Relaxed structures from a DFT study of C on O's site in HfSiO4 (I41/amd)

They can include metastable forms and reference structures, such as a clean host or a free molecule. Learned potentials proposed many of the starting structures, and made any amorphous part.

A periodic cell (CHf42O167Si42, charge +2), relaxed in r2SCAN:
252
Lattice="-13.1625 0 5.9708 -6.5812 -13.1625 0 3.2906 3.2906 14.927" pbc="T T T"
O -4.52 -8.262 0.337
Si -3.278 -4.938 0.746
O -6.583 -10.654 1.123
O -9.846 -12.741 1.823
O -3.294 -6.156 1.823
O -3.257 -3.712 1.823
C 0 -0.307 1.961
Si -6.578 -4.952 2.236
Hf -3.373 -1.626 2.23
Si -6.584 -11.627 2.413
O -7.786 -8.29 2.642
O -5.378 -8.288 2.643
O -1.092 -1.212 2.614
O -5.371 -1.655 2.652
O -11.95 -11.531 3.317
O -7.793 -4.946 3.316
O -5.356 -4.929 3.309
O -7.822 -11.448 3.425
O -5.346 -11.445 3.425
Si -6.583 -8.24 3.742
Hf -9.865 -4.951 3.723
Hf -3.291 -4.946 3.728
Si -6.596 -1.654 3.729
Hf -9.893 -11.499 3.762
O -9.864 -7.018 4.142
O -3.305 -7.012 4.14
O -9.873 -2.875 4.138
O -3.187 -2.827 4.1
O -3.286 -0.423 4.143
O -9.886 -9.441 4.153
O -13.171 -9.478 4.809
O -13.168 -7.062 4.797
O -6.58 -7 4.792
O -6.581 -2.868 4.805
O -6.581 -0.441 4.807
O -6.585 -9.416 4.863
O 0.003 -0.378 4.933
Hf -13.175 -11.537 5.227
Si -9.876 -8.225 5.233
Hf -13.16 -5.048 5.175
Hf -6.583 -4.938 5.221
Si -9.861 -1.662 5.217
Si -3.26 -1.64 5.224
Hf -6.587 -11.451 5.33
O -17.702 -11.586 5.631
O -15.258 -11.529 5.634
O -11.102 -11.526 5.648
O -11.104 -4.944 5.635
O -8.663 -4.928 5.637
O -4.5 -4.907 5.622
O -2.072 -4.924 5.626
O -8.669 -11.511 5.686
O -15.246 -8.246 6.308
O -11.096 -8.232 6.307
O -8.661 -8.22 6.314
O -4.51 -8.223 6.308
O -11.082 -1.697 6.306
O -4.488 -1.666 6.286
O -8.647 -1.644 6.307
O -2.048 -1.641 6.308
Hf -13.156 -1.913 6.49
Si -16.478 -11.525 6.71
Si -9.896 -11.52 6.743
Hf -13.167 -8.279 6.719
Hf -6.586 -8.201 6.733
Si -9.883 -4.932 6.714
Si -3.288 -4.925 6.71
Hf -6.55 -1.655 6.702
O -13.172 -10.33 7.132
O -13.164 -6.208 7.11
O -6.578 -6.14 7.122
O -6.579 -3.713 7.128
O -6.587 0.406 7.132
O -6.59 -10.282 7.175
O -13.16 -3.787 7.164
O -0.007 0.445 7.195
O -16.471 -10.313 7.795
O -9.894 -10.303 7.818
O -9.876 -6.144 7.799
O -3.293 -6.144 7.783
O -9.902 -3.704 7.791
O -3.284 -3.712 7.794
O -9.9 0.422 7.794
O -3.306 0.42 7.814
Si -13.167 -11.542 8.216
Hf -16.449 -8.238 8.209
Hf -9.877 -8.229 8.216
Hf -3.29 -8.221 8.196
Si -13.162 -5.032 8.219
Si -6.58 -4.928 8.21
Hf -9.779 -1.626 8.202
Hf -3.285 -1.646 8.223
Si -6.59 -11.498 8.258
O -14.382 -8.248 8.625
O -11.952 -8.245 8.624
O -7.802 -8.217 8.628
O -5.368 -8.217 8.627
O -7.783 -1.652 8.626
O -5.357 -1.654 8.615
O -1.208 -1.649 8.642
O -12.067 -1.212 8.581
O -14.385 -11.536 9.291
O -11.954 -11.532 9.296
O -14.38 -4.991 9.285
O -11.946 -4.987 9.287
O -7.803 -4.923 9.281
O -5.366 -4.935 9.29
O -1.227 1.658 9.323
O 1.216 1.657 9.314
Hf -16.44 -11.5 9.732
Si -13.166 -8.247 9.705
Si -6.585 -8.223 9.706
Hf -9.869 -4.948 9.699
Hf -3.29 -4.931 9.692
Si -6.559 -1.653 9.708
Si 0.006 -1.65 9.728
Hf -3.303 1.645 9.718
Si -13.159 -1.536 9.822
O -16.446 -9.439 10.121
O -9.875 -9.444 10.123
O -9.875 -7.011 10.118
O -3.288 -7.001 10.089
O -3.287 -2.864 10.117
O -9.965 -2.83 10.072
O -9.87 -0.425 10.115
O -3.287 -0.435 10.124
O -13.16 -2.863 10.672
O -13.166 -9.456 10.789
O -6.588 -9.438 10.791
O -13.165 -7.025 10.783
O -6.591 -7.008 10.785
O -6.574 -2.871 10.78
O -6.573 -0.439 10.783
O 0.007 -0.433 10.8
Si -16.456 -8.221 11.199
Si -9.877 -8.228 11.199
Si -3.292 -8.22 11.153
Hf -13.162 -4.974 11.19
Hf -6.579 -4.943 11.198
Si -3.288 -1.651 11.202
Si -9.888 -1.643 11.196
Hf -6.578 1.636 11.199
Hf -0.014 1.645 11.207
O -15.233 -11.524 11.614
O -11.091 -4.93 11.599
O -8.661 -4.921 11.595
O -4.505 -4.945 11.614
O -2.074 -4.946 11.611
O -4.51 1.638 11.611
O -2.077 1.641 11.623
O 2.066 1.676 11.593
O -17.668 -11.515 11.654
O -4.504 -8.211 12.245
O -15.238 -8.222 12.275
O -11.091 -8.228 12.279
O -8.66 -8.231 12.28
O -8.663 -1.671 12.262
O -4.505 -1.658 12.28
O -2.074 -1.657 12.285
O -11.105 -1.645 12.277
Hf -13.162 -8.238 12.693
Hf -6.599 -8.236 12.681
Si -9.874 -4.937 12.681
Si -3.289 -4.929 12.688
Hf -6.578 -1.658 12.687
Hf -0.003 -1.665 12.694
Si -9.858 1.639 12.706
Si -3.297 1.64 12.692
Hf -13.157 -1.625 12.771
O -13.162 -10.311 13.101
O -6.577 -10.313 13.109
O -6.574 -6.169 13.105
O -13.165 -6.148 13.088
O -13.163 -3.714 13.074
O -6.573 -3.734 13.102
O -6.583 0.415 13.097
O 0.005 0.414 13.107
O -16.439 -10.305 13.778
O -9.879 -10.308 13.774
O -9.869 -6.156 13.759
O -3.288 -6.151 13.784
O -9.875 -3.723 13.761
O -3.286 -3.732 13.786
O -9.86 0.418 13.78
O -3.294 0.423 13.772
Hf -3.292 -8.191 14.062
Hf -9.872 -8.232 14.181
Si -6.574 -4.95 14.182
Si -13.164 -4.929 14.168
Hf -9.86 -1.658 14.185
Hf -3.289 -1.653 14.179
Si -6.585 1.632 14.174
Si -0.005 1.629 14.181
O -5.336 -8.292 14.588
O -14.377 -8.23 14.587
O -11.944 -8.235 14.59
O -7.781 -8.231 14.591
O -11.943 -1.651 14.612
O -7.793 -1.659 14.588
O -5.36 -1.657 14.593
O -1.207 -1.647 14.598
O -11.948 -4.931 15.248
O -5.351 -4.971 15.26
O -14.378 -4.927 15.251
O -7.79 -4.944 15.261
O -7.795 1.631 15.257
O -5.37 1.63 15.257
O -1.217 1.646 15.27
O 1.219 1.594 15.268
Si -13.161 -8.234 15.667
Si -6.561 -8.233 15.667
Hf -9.873 -4.952 15.658
Hf -3.291 -4.947 15.693
Si -6.577 -1.661 15.67
Hf -9.869 1.643 15.659
Hf -3.315 1.635 15.657
O -9.867 -9.46 16.085
O -16.453 -9.443 16.067
O -9.872 -7.025 16.078
O -9.867 -2.878 16.07
O -3.286 -2.896 16.096
O -9.869 -0.437 16.098
O -3.288 -0.449 16.079
O -13.161 -9.451 16.749
O -13.161 -7.019 16.748
O -6.566 -2.881 16.746
O -6.567 -7.023 16.753
O -13.165 -2.872 16.766
O -6.589 -0.445 16.752
Si -9.872 -8.24 17.161
Hf -13.165 -4.951 17.16
Hf -6.588 -4.95 17.165
Si -9.87 -1.67 17.155
Hf -6.578 1.634 17.152
O -11.093 -4.966 17.568
O -8.658 -4.966 17.571
O -4.508 1.633 17.569
O -8.647 1.676 17.555
O -15.243 -8.216 18.215
O -11.09 -8.244 18.242
O -11.085 -1.701 18.239
O -8.653 -1.703 18.236
Hf -13.151 -8.243 18.645
Si -9.877 -4.986 18.642
Si -9.87 1.666 18.605
O -13.177 -6.176 19.076
O -13.167 -3.739 19.079
O -6.583 2.847 19.07
O -9.867 0.369 19.608
O -9.869 2.839 19.753
Si -13.171 -4.958 20.153
O -11.928 -1.655 20.565

A periodic cell (CHf42O167Si42, charge +4), relaxed in r2SCAN:
252
Lattice="-13.1625 0 5.9708 -6.5812 -13.1625 0 3.2906 3.2906 14.927" pbc="T T T"
O -4.538 -8.16 0.383
Si -3.292 -4.907 0.732
O -6.38 -10.289 1.088
O -9.991 -12.736 1.817
O -3.285 -6.126 1.828
O -3.288 -3.711 1.829
C -7.202 -12.531 1.935
Si -5.276 -10.234 2.242
Si -6.575 -4.925 2.236
Hf -3.337 -1.657 2.237
O -7.775 -8.229 2.582
O -5.359 -8.633 2.748
O -5.379 -1.648 2.658
O -1.205 -1.639 2.65
O -7.75 -11.997 2.787
O -12.018 -11.511 3.337
O -7.789 -4.947 3.316
O -5.353 -4.931 3.307
O -5.301 -11.339 3.394
Hf -10.051 -11.523 3.711
Hf -9.869 -4.938 3.731
Si -6.597 -1.645 3.737
Si -6.697 -8.29 3.773
Hf -3.29 -4.902 3.753
O -9.85 -9.464 4.128
O -9.856 -7.033 4.121
O -3.31 -7.042 4.11
O -3.286 -2.844 4.135
O -3.288 -0.415 4.124
O -9.875 -2.868 4.158
O -13.174 -9.467 4.815
O -6.737 -9.537 4.795
O -6.53 -7.05 4.764
O -13.169 -7.044 4.812
O -6.586 -2.864 4.813
O -6.593 -0.425 4.815
O 0.019 -0.372 4.777
Si -9.851 -8.24 5.21
Hf -13.16 -4.981 5.201
Hf -6.582 -4.93 5.208
Si -9.871 -1.65 5.23
Si -3.278 -1.629 5.22
Hf -13.199 -11.53 5.258
Hf -6.481 -11.538 5.372
O -8.619 -11.543 5.499
O -17.754 -11.695 5.649
O -11.079 -11.518 5.618
O -11.093 -4.959 5.635
O -8.655 -4.958 5.626
O -4.506 -4.933 5.617
O -2.079 -4.937 5.617
O -15.276 -11.481 5.68
O -4.52 -8.308 6.248
O -15.26 -8.264 6.328
O -11.069 -8.25 6.283
O -8.632 -8.217 6.286
O -11.092 -1.635 6.319
O -8.662 -1.641 6.321
O -4.498 -1.632 6.291
O -2.051 -1.636 6.284
Si -16.512 -11.649 6.675
Si -9.806 -11.526 6.656
Hf -13.116 -8.251 6.689
Hf -6.573 -8.221 6.742
Si -9.871 -4.961 6.708
Si -3.292 -4.938 6.703
Hf -13.158 -1.801 6.734
Hf -6.57 -1.656 6.719
O -13.158 -10.312 7.131
O -13.168 -6.193 7.122
O -6.579 -6.161 7.099
O -13.158 -3.77 7.134
O -6.59 -3.729 7.11
O -6.588 0.428 7.127
O -6.535 -10.327 7.152
O 0.038 0.425 7.155
O -16.842 -10.304 7.689
O -9.798 -10.31 7.738
O -3.228 0.429 7.746
O -9.869 -6.174 7.789
O -3.303 -6.164 7.765
O -9.882 -3.737 7.784
O -3.288 -3.717 7.778
O -9.854 0.441 7.866
Si -13.133 -11.526 8.213
Hf -9.848 -8.242 8.198
Hf -3.28 -8.23 8.191
Hf -16.301 -8.091 8.205
Si -13.163 -4.996 8.217
Si -6.588 -4.945 8.189
Hf -9.847 -1.697 8.214
Hf -3.281 -1.641 8.198
Si 0.042 1.631 8.259
O -11.921 -8.257 8.602
O -14.335 -8.239 8.612
O -7.777 -8.241 8.607
O -5.358 -8.23 8.603
O -1.203 -1.651 8.62
O -11.96 -1.596 8.595
O -7.794 -1.648 8.626
O -5.362 -1.638 8.608
O -14.373 -11.494 9.272
O -11.918 -11.53 9.283
O -14.386 -4.962 9.282
O -11.947 -4.963 9.285
O -7.805 -4.948 9.27
O -5.373 -4.941 9.261
O -1.186 1.637 9.304
O 1.254 1.634 9.329
Si -13.111 -8.248 9.706
Si -6.567 -8.235 9.697
Hf -9.872 -4.972 9.7
Hf -3.303 -4.921 9.665
Si -13.146 -1.635 9.719
Si -6.569 -1.643 9.7
Si 0.005 -1.65 9.714
Hf -3.251 1.641 9.676
Hf -16.33 -11.629 9.855
O -16.369 -9.481 10.057
O -9.863 -9.459 10.091
O -9.872 -7.033 10.104
O -3.306 -6.994 10.09
O -9.888 -2.889 10.104
O -3.292 -2.849 10.099
O -3.28 -0.418 10.091
O -9.87 -0.476 10.152
O -13.143 -9.465 10.777
O -6.569 -9.445 10.783
O -13.147 -7.026 10.769
O -6.583 -7.016 10.769
O -13.143 -2.851 10.78
O -6.577 -2.86 10.774
O -6.583 -0.42 10.775
O 0.014 -0.433 10.796
Si -16.443 -8.275 11.166
Si -9.88 -8.249 11.18
Si -3.315 -8.206 11.157
Hf -13.157 -4.952 11.194
Hf -6.595 -4.934 11.166
Si -9.874 -1.708 11.222
Si -3.289 -1.631 11.178
Hf -6.506 1.637 11.223
Hf 0.023 1.64 11.222
O -15.189 -11.566 11.647
O -8.663 -4.95 11.598
O -11.093 -4.949 11.601
O -4.529 -4.909 11.566
O -2.085 -4.907 11.584
O -4.473 1.651 11.603
O -2.046 1.654 11.609
O -17.598 -11.55 11.667
O 2.089 1.695 11.671
O -15.239 -8.241 12.253
O -11.09 -8.247 12.268
O -8.663 -8.242 12.259
O -4.516 -8.206 12.27
O -11.095 -1.667 12.288
O -8.654 -1.68 12.286
O -4.505 -1.619 12.261
O -2.077 -1.629 12.268
Si -3.316 -4.887 12.623
Hf -13.163 -8.237 12.687
Hf -6.62 -8.228 12.655
Si -9.879 -4.948 12.682
Hf -13.154 -1.683 12.718
Hf -6.58 -1.653 12.688
Hf 0.001 -1.65 12.686
Si -3.26 1.666 12.684
Si -9.805 1.62 12.761
O -13.153 -10.312 13.109
O -6.574 -10.284 13.124
O -13.17 -6.163 13.086
O -6.587 -6.171 13.086
O -13.167 -3.735 13.093
O -6.607 -3.728 13.088
O -6.557 0.421 13.113
O 0.021 0.433 13.118
O -3.324 -6.099 13.718
O -3.333 -3.687 13.732
O -16.408 -10.31 13.796
O -9.855 -10.291 13.773
O -9.882 -6.164 13.762
O -9.878 -3.735 13.769
O -9.834 0.405 13.816
O -3.282 0.449 13.764
Hf -3.312 -8.149 14.052
Hf -9.885 -8.225 14.175
Si -13.174 -4.953 14.174
Si -6.633 -4.949 14.152
Hf -9.862 -1.664 14.203
Hf -3.291 -1.586 14.152
Si -6.575 1.637 14.196
Si 0.008 1.653 14.192
O -14.385 -8.226 14.584
O -11.952 -8.227 14.592
O -7.783 -8.191 14.566
O -11.941 -1.659 14.606
O -7.788 -1.651 14.598
O -5.35 -1.66 14.598
O -1.221 -1.64 14.592
O -5.293 -8.25 14.687
O -5.403 -4.951 15.226
O -14.39 -4.944 15.249
O -7.819 -4.961 15.264
O -11.963 -4.946 15.26
O -7.786 1.635 15.288
O -5.359 1.644 15.272
O -1.213 1.631 15.268
O 1.223 1.663 15.289
Hf -3.39 -4.833 15.529
Si -13.173 -8.226 15.666
Si -6.601 -8.226 15.665
Hf -9.904 -4.945 15.663
Si -6.572 -1.647 15.674
Hf -9.848 1.643 15.729
Hf -3.299 1.653 15.672
O -16.46 -9.434 16.082
O -9.89 -9.444 16.094
O -9.896 -7.014 16.091
O -9.871 -2.875 16.093
O -3.253 -2.88 16.107
O -9.864 -0.429 16.124
O -3.295 -0.431 16.075
O -6.574 -2.874 16.746
O -13.177 -9.438 16.757
O -13.179 -7.016 16.759
O -6.558 -7.037 16.783
O -13.166 -2.867 16.764
O -6.578 -0.439 16.766
Si -9.939 -8.227 17.16
Hf -13.182 -4.934 17.16
Hf -6.625 -4.926 17.155
Si -9.87 -1.66 17.176
Hf -6.579 1.637 17.176
O -11.114 -4.962 17.585
O -8.669 -4.964 17.583
O -4.515 1.644 17.582
O -8.65 1.7 17.643
O -15.271 -8.199 18.231
O -11.129 -8.229 18.266
O -11.082 -1.667 18.263
O -8.654 -1.673 18.258
Hf -13.183 -8.239 18.623
Si -9.894 -4.965 18.652
Si -9.866 1.695 18.727
O -13.244 -6.182 19.118
O -13.171 -3.733 19.086
O -6.561 2.865 19.084
O -9.863 0.435 19.77
O -9.884 2.887 19.879
Si -13.205 -4.941 20.168
O -11.938 -1.644 20.572

A periodic cell (CHf42O167Si42, charge -1, atomic moments summing to 0.5 μB), relaxed in r2SCAN:
252
Lattice="-13.1625 0 5.9708 -6.5812 -13.1625 0 3.2906 3.2906 14.927" pbc="T T T"
O -4.5 -8.208 0.336
Si -3.291 -4.937 0.742
C -6.582 -12.772 1.156
O -6.583 -10.183 1.225
O -9.851 -12.728 1.829
O -3.285 -6.151 1.825
O -3.3 -3.723 1.823
Si -6.581 -4.923 2.237
Hf -3.269 -1.646 2.231
Si -6.584 -11.442 2.274
O -5.357 -1.639 2.647
O -7.807 -8.178 2.671
O -5.356 -8.178 2.671
O -1.24 -1.736 2.668
O -11.945 -11.515 3.316
O -7.798 -4.925 3.315
O -5.365 -4.928 3.318
O -7.804 -11.391 3.382
O -5.363 -11.391 3.381
Hf -9.858 -11.508 3.739
Si -6.582 -8.197 3.737
Hf -9.874 -4.934 3.725
Hf -3.29 -4.93 3.729
Si -6.573 -1.641 3.725
O -9.886 -9.434 4.148
O -9.88 -7.003 4.148
O -9.861 -2.864 4.131
O -3.31 -2.865 4.149
O -3.283 -0.425 4.144
O -3.283 -7 4.151
O -13.163 -9.448 4.807
O -6.582 -9.398 4.838
O -13.162 -7.017 4.81
O -6.583 -6.983 4.821
O -6.577 -2.856 4.807
O -6.576 -0.426 4.807
O -0.002 -0.418 4.781
Hf -13.165 -11.519 5.221
Hf -6.584 -11.492 5.22
Si -9.877 -8.22 5.226
Hf -13.163 -4.945 5.226
Hf -6.581 -4.926 5.226
Si -9.864 -1.649 5.214
Si -3.294 -1.642 5.22
O -17.651 -11.492 5.62
O -15.229 -11.524 5.646
O -11.094 -11.515 5.64
O -11.084 -4.942 5.631
O -8.653 -4.932 5.637
O -4.508 -4.935 5.639
O -2.074 -4.93 5.64
O -8.662 -11.516 5.657
O -15.235 -8.228 6.3
O -11.092 -8.227 6.308
O -8.662 -8.217 6.307
O -4.503 -8.217 6.309
O -11.075 -1.673 6.29
O -8.647 -1.64 6.293
O -4.509 -1.639 6.303
O -2.079 -1.643 6.302
Si -16.456 -11.512 6.718
Si -9.882 -11.517 6.723
Hf -13.166 -8.236 6.716
Hf -6.582 -8.217 6.715
Si -9.871 -4.937 6.714
Si -3.291 -4.934 6.718
Hf -13.162 -1.669 6.666
Hf -6.584 -1.642 6.715
O -13.163 -10.304 7.131
O -6.589 -10.295 7.129
O -13.163 -6.188 7.14
O -6.582 -6.146 7.135
O -13.163 -3.773 7.112
O -6.58 -3.714 7.131
O -6.58 0.427 7.132
O -0.006 0.428 7.12
O -16.449 -10.294 7.797
O -9.882 -10.3 7.803
O -9.874 -6.153 7.794
O -3.289 -6.151 7.797
O -9.862 -3.725 7.797
O -3.293 -3.718 7.797
O -9.892 0.435 7.8
O -3.305 0.429 7.802
Si -13.168 -11.519 8.21
Hf -16.459 -8.224 8.213
Hf -9.874 -8.225 8.21
Hf -3.29 -8.227 8.214
Si -13.163 -4.961 8.209
Si -6.58 -4.93 8.212
Hf -9.893 -1.646 8.203
Hf -3.292 -1.646 8.207
Si -0.006 1.643 8.198
O -14.381 -8.231 8.625
O -11.945 -8.233 8.629
O -7.801 -8.223 8.62
O -5.367 -8.224 8.621
O -11.922 -1.736 8.64
O -7.803 -1.644 8.618
O -5.367 -1.647 8.622
O -1.22 -1.646 8.614
O -14.383 -11.516 9.289
O -11.95 -11.517 9.29
O -14.377 -4.946 9.293
O -11.947 -4.949 9.291
O -7.797 -4.934 9.29
O -5.364 -4.932 9.29
O -1.221 1.64 9.281
O 1.214 1.642 9.271
Hf -16.473 -11.508 9.709
Si -13.165 -8.226 9.703
Si -6.584 -8.227 9.7
Hf -9.873 -4.932 9.699
Hf -3.29 -4.942 9.706
Si -13.163 -1.648 9.678
Si -6.588 -1.647 9.697
Si -0.002 -1.649 9.692
Hf -3.293 1.646 9.701
O -16.442 -9.434 10.121
O -9.87 -9.442 10.118
O -9.869 -7.009 10.115
O -3.29 -7.017 10.11
O -9.854 -2.866 10.12
O -3.291 -2.863 10.113
O -9.88 -0.425 10.113
O -3.292 -0.429 10.112
O -13.163 -9.443 10.783
O -6.592 -9.448 10.771
O -13.164 -7.01 10.784
O -6.588 -7.009 10.778
O -13.163 -2.852 10.793
O -6.584 -2.862 10.779
O -6.585 -0.429 10.777
O -0.003 -0.433 10.77
Hf -13.166 -11.517 11.189
Si -16.45 -8.217 11.199
Si -9.867 -8.225 11.195
Si -3.29 -8.236 11.195
Hf -13.164 -4.925 11.192
Hf -6.579 -4.938 11.196
Si -9.871 -1.643 11.19
Si -3.291 -1.646 11.192
Hf 0.002 1.642 11.18
O -17.668 -11.52 11.625
O -15.233 -11.516 11.608
O -11.089 -4.936 11.606
O -8.655 -4.94 11.607
O -4.505 -4.938 11.607
O -2.076 -4.938 11.606
O -4.508 1.645 11.603
O -2.077 1.645 11.6
O 2.072 1.608 11.565
O -4.525 -8.236 12.244
O -15.233 -8.221 12.279
O -11.087 -8.224 12.272
O -8.653 -8.224 12.276
O -11.086 -1.644 12.271
O -8.655 -1.64 12.271
O -4.509 -1.64 12.268
O -2.074 -1.642 12.268
Hf -13.161 -8.223 12.686
Hf -6.568 -8.227 12.687
Si -9.872 -4.938 12.684
Si -3.29 -4.941 12.694
Hf -13.164 -1.641 12.668
Hf -6.582 -1.645 12.682
Hf 0.001 -1.647 12.679
Si -9.866 1.644 12.689
Si -3.291 1.646 12.682
O -13.153 -10.299 13.095
O -6.581 -10.306 13.088
O -13.162 -6.149 13.098
O -6.587 -6.147 13.097
O -13.163 -3.716 13.101
O -6.583 -3.717 13.097
O -6.575 0.43 13.093
O -0.009 0.425 13.085
O -16.445 -10.3 13.764
O -9.874 -10.298 13.76
O -9.874 -6.153 13.765
O -3.29 -6.137 13.784
O -9.872 -3.721 13.761
O -3.29 -3.702 13.75
O -9.861 0.426 13.767
O -3.29 0.43 13.76
Hf -3.29 -8.267 14.212
Hf -9.868 -8.226 14.179
Si -13.163 -4.933 14.179
Si -6.584 -4.933 14.18
Hf -9.874 -1.649 14.175
Hf -3.289 -1.642 14.177
Si -6.573 1.646 14.172
Si -0.006 1.641 14.168
O -14.374 -8.225 14.591
O -11.944 -8.224 14.588
O -7.805 -8.233 14.602
O -5.383 -8.202 14.575
O -11.948 -1.648 14.585
O -7.797 -1.649 14.587
O -5.365 -1.643 14.587
O -1.216 -1.643 14.589
O -7.792 1.645 15.244
O 1.204 1.617 15.245
O -1.223 1.652 15.247
O -14.38 -4.937 15.258
O -11.946 -4.935 15.257
O -7.803 -4.934 15.255
O -5.373 -4.919 15.263
O -5.359 1.644 15.253
Si -13.158 -8.226 15.67
Si -6.578 -8.222 15.674
Hf -9.872 -4.939 15.67
Hf -3.291 -4.921 15.667
Si -6.581 -1.646 15.667
Hf -9.87 1.639 15.657
Hf -3.284 1.65 15.67
O -16.452 -9.449 16.076
O -9.875 -9.44 16.085
O -9.875 -7.01 16.086
O -9.872 -2.87 16.076
O -3.291 -2.84 16.078
O -9.872 -0.444 16.074
O -3.288 -0.415 16.085
O -13.151 -9.447 16.742
O -13.154 -7.008 16.747
O -13.168 -2.865 16.743
O -6.582 -2.86 16.749
O -6.578 -0.428 16.743
O -6.587 -7.004 16.752
Si -9.873 -8.226 17.168
Hf -13.165 -4.939 17.165
Hf -6.575 -4.934 17.167
Si -9.872 -1.656 17.159
Hf -6.578 1.645 17.154
O -8.65 1.608 17.536
O -11.088 -4.937 17.576
O -8.656 -4.935 17.575
O -4.501 1.647 17.574
O -15.218 -8.237 18.215
O -11.09 -8.227 18.246
O -11.093 -1.668 18.231
O -8.653 -1.665 18.233
Si -9.871 1.608 18.612
Hf -13.174 -8.227 18.659
Si -9.871 -4.94 18.655
O -13.157 -6.148 19.067
O -13.164 -3.719 19.066
O -6.58 2.858 19.06
O -9.871 2.838 19.641
O -9.872 0.382 19.675
Si -13.162 -4.934 20.15
O -11.95 -1.654 20.555
